Relaxed structures: Sn2GeSi9

A uniaxial stress strained Sn2GeSi9 along [0001]. Positive strain is tensile. Indices refer to the conventional cell of the ordered crystal (P3m1). The atoms and the rest of the lattice relaxed, so that the only stress is the imposed one.

Sn2GeSi9 (P3m1), relaxed in r2SCAN-L (VASP):
{"group": "P3m1", "cell": {"a": 3.961, "c": 19.805}, "sites": [["Ge", "1b", "1/3", "2/3", 0.7977], ["Si", "1b", "1/3", "2/3", 0.0228], ["Si", "1b", "1/3", "2/3", 0.1414], ["Si", "1b", "1/3", "2/3", 0.3621], ["Si", "1b", "1/3", "2/3", 0.4819], ["Si", "1b", "1/3", "2/3", 0.6767], ["Si", "1c", "2/3", "1/3", 0.325], ["Si", "1c", "2/3", "1/3", 0.5196], ["Si", "1c", "2/3", "1/3", 0.6394], ["Si", "1c", "2/3", "1/3", 0.9855], ["Sn", "1c", "2/3", "1/3", 0.1937], ["Sn", "1c", "2/3", "1/3", 0.8541]]}

Sn2GeSi9 (P3m1), relaxed in LAK (VASP):
{"group": "P3m1", "cell": {"a": 3.998, "c": 20.003}, "sites": [["Ge", "1b", "1/3", "2/3", 0.7978], ["Si", "1b", "1/3", "2/3", 0.0233], ["Si", "1b", "1/3", "2/3", 0.1415], ["Si", "1b", "1/3", "2/3", 0.3624], ["Si", "1b", "1/3", "2/3", 0.4817], ["Si", "1b", "1/3", "2/3", 0.6765], ["Si", "1c", "2/3", "1/3", 0.3252], ["Si", "1c", "2/3", "1/3", 0.5196], ["Si", "1c", "2/3", "1/3", 0.639], ["Si", "1c", "2/3", "1/3", 0.9859], ["Sn", "1c", "2/3", "1/3", 0.1934], ["Sn", "1c", "2/3", "1/3", 0.8538]]}

Sn2GeSi9 (P3m1), -1.2% uniaxial strain along [0001], relaxed in r2SCAN (our DFT code):
{"group": "P3m1", "cell": {"a": 3.974, "c": 19.574}, "sites": [["Ge", "1b", "1/3", "2/3", 0.7988], ["Si", "1b", "1/3", "2/3", 0.022], ["Si", "1b", "1/3", "2/3", 0.1416], ["Si", "1b", "1/3", "2/3", 0.3615], ["Si", "1b", "1/3", "2/3", 0.4823], ["Si", "1b", "1/3", "2/3", 0.6773], ["Si", "1c", "2/3", "1/3", 0.3248], ["Si", "1c", "2/3", "1/3", 0.5196], ["Si", "1c", "2/3", "1/3", 0.6404], ["Si", "1c", "2/3", "1/3", 0.9852], ["Sn", "1c", "2/3", "1/3", 0.193], ["Sn", "1c", "2/3", "1/3", 0.8536]]}

Sn2GeSi9 (P3m1), -1.2% uniaxial strain along [0001], relaxed in PBEsol (our DFT code):
{"group": "P3m1", "cell": {"a": 3.963, "c": 19.513}, "sites": [["Ge", "1b", "1/3", "2/3", 0.7974], ["Si", "1b", "1/3", "2/3", 0.0222], ["Si", "1b", "1/3", "2/3", 0.1419], ["Si", "1b", "1/3", "2/3", 0.3619], ["Si", "1b", "1/3", "2/3", 0.4827], ["Si", "1b", "1/3", "2/3", 0.6756], ["Si", "1c", "2/3", "1/3", 0.3261], ["Si", "1c", "2/3", "1/3", 0.5188], ["Si", "1c", "2/3", "1/3", 0.6395], ["Si", "1c", "2/3", "1/3", 0.9857], ["Sn", "1c", "2/3", "1/3", 0.1942], ["Sn", "1c", "2/3", "1/3", 0.8541]]}

Sn2GeSi9 (P3m1), -1.2% uniaxial strain along [0001], relaxed in r2SCAN-L (VASP):
{"group": "P3m1", "cell": {"a": 3.968, "c": 19.567}, "sites": [["Ge", "1b", "1/3", "2/3", 0.7983], ["Si", "1b", "1/3", "2/3", 0.0224], ["Si", "1b", "1/3", "2/3", 0.1417], ["Si", "1b", "1/3", "2/3", 0.3617], ["Si", "1b", "1/3", "2/3", 0.4821], ["Si", "1b", "1/3", "2/3", 0.6766], ["Si", "1c", "2/3", "1/3", 0.3253], ["Si", "1c", "2/3", "1/3", 0.5193], ["Si", "1c", "2/3", "1/3", 0.6397], ["Si", "1c", "2/3", "1/3", 0.9856], ["Sn", "1c", "2/3", "1/3", 0.1934], ["Sn", "1c", "2/3", "1/3", 0.8539]]}

Sn2GeSi9 (P3m1), -1.2% uniaxial strain along [0001], relaxed in LAK (VASP):
{"group": "P3m1", "cell": {"a": 4.005, "c": 19.762}, "sites": [["Ge", "1b", "1/3", "2/3", 0.7981], ["Si", "1b", "1/3", "2/3", 0.023], ["Si", "1b", "1/3", "2/3", 0.1417], ["Si", "1b", "1/3", "2/3", 0.3621], ["Si", "1b", "1/3", "2/3", 0.4819], ["Si", "1b", "1/3", "2/3", 0.6763], ["Si", "1c", "2/3", "1/3", 0.3254], ["Si", "1c", "2/3", "1/3", 0.5193], ["Si", "1c", "2/3", "1/3", 0.6393], ["Si", "1c", "2/3", "1/3", 0.9861], ["Sn", "1c", "2/3", "1/3", 0.1932], ["Sn", "1c", "2/3", "1/3", 0.8536]]}

Sn2GeSi9 (P3m1), -1.2% uniaxial strain along [0001], relaxed in HSE06 (our DFT code):
{"group": "P3m1", "cell": {"a": 3.974, "c": 19.54}, "sites": [["Ge", "1b", "1/3", "2/3", 0.7992], ["Si", "1b", "1/3", "2/3", 0.0219], ["Si", "1b", "1/3", "2/3", 0.1417], ["Si", "1b", "1/3", "2/3", 0.3613], ["Si", "1b", "1/3", "2/3", 0.4822], ["Si", "1b", "1/3", "2/3", 0.6774], ["Si", "1c", "2/3", "1/3", 0.3246], ["Si", "1c", "2/3", "1/3", 0.5196], ["Si", "1c", "2/3", "1/3", 0.6405], ["Si", "1c", "2/3", "1/3", 0.9853], ["Sn", "1c", "2/3", "1/3", 0.1928], ["Sn", "1c", "2/3", "1/3", 0.8536]]}

Sn2GeSi9 (P3m1), +1.2% uniaxial strain along [0001], relaxed in r2SCAN (our DFT code):
{"group": "P3m1", "cell": {"a": 3.96, "c": 20.05}, "sites": [["Ge", "1b", "1/3", "2/3", 0.7981], ["Si", "1b", "1/3", "2/3", 0.0226], ["Si", "1b", "1/3", "2/3", 0.141], ["Si", "1b", "1/3", "2/3", 0.3622], ["Si", "1b", "1/3", "2/3", 0.4818], ["Si", "1b", "1/3", "2/3", 0.6778], ["Si", "1c", "2/3", "1/3", 0.3243], ["Si", "1c", "2/3", "1/3", 0.5202], ["Si", "1c", "2/3", "1/3", 0.6398], ["Si", "1c", "2/3", "1/3", 0.9847], ["Sn", "1c", "2/3", "1/3", 0.1934], ["Sn", "1c", "2/3", "1/3", 0.854]]}

Sn2GeSi9 (P3m1), +1.2% uniaxial strain along [0001], relaxed in PBEsol (our DFT code):
{"group": "P3m1", "cell": {"a": 3.944, "c": 19.987}, "sites": [["Ge", "1b", "1/3", "2/3", 0.7969], ["Si", "1b", "1/3", "2/3", 0.0228], ["Si", "1b", "1/3", "2/3", 0.141], ["Si", "1b", "1/3", "2/3", 0.3626], ["Si", "1b", "1/3", "2/3", 0.482], ["Si", "1b", "1/3", "2/3", 0.6763], ["Si", "1c", "2/3", "1/3", 0.3253], ["Si", "1c", "2/3", "1/3", 0.5195], ["Si", "1c", "2/3", "1/3", 0.6388], ["Si", "1c", "2/3", "1/3", 0.9853], ["Sn", "1c", "2/3", "1/3", 0.1945], ["Sn", "1c", "2/3", "1/3", 0.8549]]}

Sn2GeSi9 (P3m1), +1.2% uniaxial strain along [0001], relaxed in r2SCAN-L (VASP):
{"group": "P3m1", "cell": {"a": 3.951, "c": 20.042}, "sites": [["Ge", "1b", "1/3", "2/3", 0.7977], ["Si", "1b", "1/3", "2/3", 0.023], ["Si", "1b", "1/3", "2/3", 0.1409], ["Si", "1b", "1/3", "2/3", 0.3624], ["Si", "1b", "1/3", "2/3", 0.4816], ["Si", "1b", "1/3", "2/3", 0.6772], ["Si", "1c", "2/3", "1/3", 0.3246], ["Si", "1c", "2/3", "1/3", 0.52], ["Si", "1c", "2/3", "1/3", 0.6392], ["Si", "1c", "2/3", "1/3", 0.9853], ["Sn", "1c", "2/3", "1/3", 0.1936], ["Sn", "1c", "2/3", "1/3", 0.8545]]}

Sn2GeSi9 (P3m1), +1.2% uniaxial strain along [0001], relaxed in LAK (VASP):
{"group": "P3m1", "cell": {"a": 3.992, "c": 20.242}, "sites": [["Ge", "1b", "1/3", "2/3", 0.7975], ["Si", "1b", "1/3", "2/3", 0.0236], ["Si", "1b", "1/3", "2/3", 0.1412], ["Si", "1b", "1/3", "2/3", 0.3628], ["Si", "1b", "1/3", "2/3", 0.4815], ["Si", "1b", "1/3", "2/3", 0.6766], ["Si", "1c", "2/3", "1/3", 0.325], ["Si", "1c", "2/3", "1/3", 0.5199], ["Si", "1c", "2/3", "1/3", 0.6387], ["Si", "1c", "2/3", "1/3", 0.9858], ["Sn", "1c", "2/3", "1/3", 0.1935], ["Sn", "1c", "2/3", "1/3", 0.854]]}

Sn2GeSi9 (P3m1), +1.2% uniaxial strain along [0001], relaxed in HSE06 (our DFT code):
{"group": "P3m1", "cell": {"a": 3.959, "c": 20.015}, "sites": [["Ge", "1b", "1/3", "2/3", 0.7985], ["Si", "1b", "1/3", "2/3", 0.0225], ["Si", "1b", "1/3", "2/3", 0.1411], ["Si", "1b", "1/3", "2/3", 0.3621], ["Si", "1b", "1/3", "2/3", 0.4817], ["Si", "1b", "1/3", "2/3", 0.6779], ["Si", "1c", "2/3", "1/3", 0.3241], ["Si", "1c", "2/3", "1/3", 0.5202], ["Si", "1c", "2/3", "1/3", 0.6399], ["Si", "1c", "2/3", "1/3", 0.9847], ["Sn", "1c", "2/3", "1/3", 0.1932], ["Sn", "1c", "2/3", "1/3", 0.854]]}

Sn2GeSi9 (P3m1), +2.4% uniaxial strain along [0001], relaxed in r2SCAN (our DFT code):
{"group": "P3m1", "cell": {"a": 3.953, "c": 20.287}, "sites": [["Ge", "1b", "1/3", "2/3", 0.7978], ["Si", "1b", "1/3", "2/3", 0.0229], ["Si", "1b", "1/3", "2/3", 0.1407], ["Si", "1b", "1/3", "2/3", 0.3625], ["Si", "1b", "1/3", "2/3", 0.4816], ["Si", "1b", "1/3", "2/3", 0.678], ["Si", "1c", "2/3", "1/3", 0.3241], ["Si", "1c", "2/3", "1/3", 0.5205], ["Si", "1c", "2/3", "1/3", 0.6395], ["Si", "1c", "2/3", "1/3", 0.9846], ["Sn", "1c", "2/3", "1/3", 0.1935], ["Sn", "1c", "2/3", "1/3", 0.8542]]}

Sn2GeSi9 (P3m1), +2.4% uniaxial strain along [0001], relaxed in PBEsol (our DFT code):
{"group": "P3m1", "cell": {"a": 3.935, "c": 20.224}, "sites": [["Ge", "1b", "1/3", "2/3", 0.7965], ["Si", "1b", "1/3", "2/3", 0.0232], ["Si", "1b", "1/3", "2/3", 0.1406], ["Si", "1b", "1/3", "2/3", 0.3629], ["Si", "1b", "1/3", "2/3", 0.4817], ["Si", "1b", "1/3", "2/3", 0.6765], ["Si", "1c", "2/3", "1/3", 0.325], ["Si", "1c", "2/3", "1/3", 0.5198], ["Si", "1c", "2/3", "1/3", 0.6384], ["Si", "1c", "2/3", "1/3", 0.9853], ["Sn", "1c", "2/3", "1/3", 0.1947], ["Sn", "1c", "2/3", "1/3", 0.8553]]}

Sn2GeSi9 (P3m1), +2.4% uniaxial strain along [0001], relaxed in r2SCAN-L (VASP):
{"group": "P3m1", "cell": {"a": 3.945, "c": 20.28}, "sites": [["Ge", "1b", "1/3", "2/3", 0.7975], ["Si", "1b", "1/3", "2/3", 0.0232], ["Si", "1b", "1/3", "2/3", 0.1405], ["Si", "1b", "1/3", "2/3", 0.3627], ["Si", "1b", "1/3", "2/3", 0.4814], ["Si", "1b", "1/3", "2/3", 0.6774], ["Si", "1c", "2/3", "1/3", 0.3244], ["Si", "1c", "2/3", "1/3", 0.5203], ["Si", "1c", "2/3", "1/3", 0.6389], ["Si", "1c", "2/3", "1/3", 0.9852], ["Sn", "1c", "2/3", "1/3", 0.1935], ["Sn", "1c", "2/3", "1/3", 0.8549]]}

Sn2GeSi9 (P3m1), +2.4% uniaxial strain along [0001], relaxed in LAK (VASP):
{"group": "P3m1", "cell": {"a": 3.986, "c": 20.482}, "sites": [["Ge", "1b", "1/3", "2/3", 0.7972], ["Si", "1b", "1/3", "2/3", 0.0239], ["Si", "1b", "1/3", "2/3", 0.1409], ["Si", "1b", "1/3", "2/3", 0.363], ["Si", "1b", "1/3", "2/3", 0.4813], ["Si", "1b", "1/3", "2/3", 0.6767], ["Si", "1c", "2/3", "1/3", 0.3249], ["Si", "1c", "2/3", "1/3", 0.5201], ["Si", "1c", "2/3", "1/3", 0.6384], ["Si", "1c", "2/3", "1/3", 0.9858], ["Sn", "1c", "2/3", "1/3", 0.1936], ["Sn", "1c", "2/3", "1/3", 0.8542]]}

Sn2GeSi9 (P3m1), +2.4% uniaxial strain along [0001], relaxed in HSE06 (our DFT code):
{"group": "P3m1", "cell": {"a": 3.952, "c": 20.252}, "sites": [["Ge", "1b", "1/3", "2/3", 0.7982], ["Si", "1b", "1/3", "2/3", 0.0229], ["Si", "1b", "1/3", "2/3", 0.1408], ["Si", "1b", "1/3", "2/3", 0.3624], ["Si", "1b", "1/3", "2/3", 0.4815], ["Si", "1b", "1/3", "2/3", 0.6781], ["Si", "1c", "2/3", "1/3", 0.324], ["Si", "1c", "2/3", "1/3", 0.5205], ["Si", "1c", "2/3", "1/3", 0.6396], ["Si", "1c", "2/3", "1/3", 0.9846], ["Sn", "1c", "2/3", "1/3", 0.1934], ["Sn", "1c", "2/3", "1/3", 0.8542]]}

Sn2GeSi9 (P3m1), +2.4% uniaxial strain along [0001], other dimensions held, relaxed in r2SCAN (our DFT code):
{"group": "P3m1", "cell": {"a": 3.967, "c": 20.287}, "sites": [["Ge", "1b", "1/3", "2/3", 0.798], ["Si", "1b", "1/3", "2/3", 0.0229], ["Si", "1b", "1/3", "2/3", 0.1408], ["Si", "1b", "1/3", "2/3", 0.3624], ["Si", "1b", "1/3", "2/3", 0.4816], ["Si", "1b", "1/3", "2/3", 0.678], ["Si", "1c", "2/3", "1/3", 0.3241], ["Si", "1c", "2/3", "1/3", 0.5205], ["Si", "1c", "2/3", "1/3", 0.6396], ["Si", "1c", "2/3", "1/3", 0.9846], ["Sn", "1c", "2/3", "1/3", 0.1933], ["Sn", "1c", "2/3", "1/3", 0.8541]]}

Sn2GeSi9 (P3m1), +2.4% uniaxial strain along [0001], other dimensions held, relaxed in PBEsol (our DFT code):
{"group": "P3m1", "cell": {"a": 3.954, "c": 20.224}, "sites": [["Ge", "1b", "1/3", "2/3", 0.7968], ["Si", "1b", "1/3", "2/3", 0.0232], ["Si", "1b", "1/3", "2/3", 0.1408], ["Si", "1b", "1/3", "2/3", 0.3628], ["Si", "1b", "1/3", "2/3", 0.4818], ["Si", "1b", "1/3", "2/3", 0.6765], ["Si", "1c", "2/3", "1/3", 0.325], ["Si", "1c", "2/3", "1/3", 0.5198], ["Si", "1c", "2/3", "1/3", 0.6386], ["Si", "1c", "2/3", "1/3", 0.9853], ["Sn", "1c", "2/3", "1/3", 0.1944], ["Sn", "1c", "2/3", "1/3", 0.855]]}

Sn2GeSi9 (P3m1), +2.4% uniaxial strain along [0001], other dimensions held, relaxed in r2SCAN-L (VASP):
{"group": "P3m1", "cell": {"a": 3.961, "c": 20.28}, "sites": [["Ge", "1b", "1/3", "2/3", 0.7978], ["Si", "1b", "1/3", "2/3", 0.0232], ["Si", "1b", "1/3", "2/3", 0.1406], ["Si", "1b", "1/3", "2/3", 0.3626], ["Si", "1b", "1/3", "2/3", 0.4815], ["Si", "1b", "1/3", "2/3", 0.6775], ["Si", "1c", "2/3", "1/3", 0.3244], ["Si", "1c", "2/3", "1/3", 0.5203], ["Si", "1c", "2/3", "1/3", 0.6391], ["Si", "1c", "2/3", "1/3", 0.9852], ["Sn", "1c", "2/3", "1/3", 0.1933], ["Sn", "1c", "2/3", "1/3", 0.8546]]}

Sn2GeSi9 (P3m1), +2.4% uniaxial strain along [0001], other dimensions held, relaxed in LAK (VASP):
{"group": "P3m1", "cell": {"a": 3.998, "c": 20.482}, "sites": [["Ge", "1b", "1/3", "2/3", 0.7973], ["Si", "1b", "1/3", "2/3", 0.0239], ["Si", "1b", "1/3", "2/3", 0.141], ["Si", "1b", "1/3", "2/3", 0.363], ["Si", "1b", "1/3", "2/3", 0.4813], ["Si", "1b", "1/3", "2/3", 0.6768], ["Si", "1c", "2/3", "1/3", 0.3249], ["Si", "1c", "2/3", "1/3", 0.5201], ["Si", "1c", "2/3", "1/3", 0.6385], ["Si", "1c", "2/3", "1/3", 0.9858], ["Sn", "1c", "2/3", "1/3", 0.1934], ["Sn", "1c", "2/3", "1/3", 0.8541]]}

Sn2GeSi9 (P3m1), +2.4% uniaxial strain along [0001], other dimensions held, relaxed in HSE06 (our DFT code):
{"group": "P3m1", "cell": {"a": 3.966, "c": 20.252}, "sites": [["Ge", "1b", "1/3", "2/3", 0.7984], ["Si", "1b", "1/3", "2/3", 0.0228], ["Si", "1b", "1/3", "2/3", 0.1409], ["Si", "1b", "1/3", "2/3", 0.3623], ["Si", "1b", "1/3", "2/3", 0.4816], ["Si", "1b", "1/3", "2/3", 0.6781], ["Si", "1c", "2/3", "1/3", 0.324], ["Si", "1c", "2/3", "1/3", 0.5204], ["Si", "1c", "2/3", "1/3", 0.6397], ["Si", "1c", "2/3", "1/3", 0.9846], ["Sn", "1c", "2/3", "1/3", 0.1932], ["Sn", "1c", "2/3", "1/3", 0.854]]}
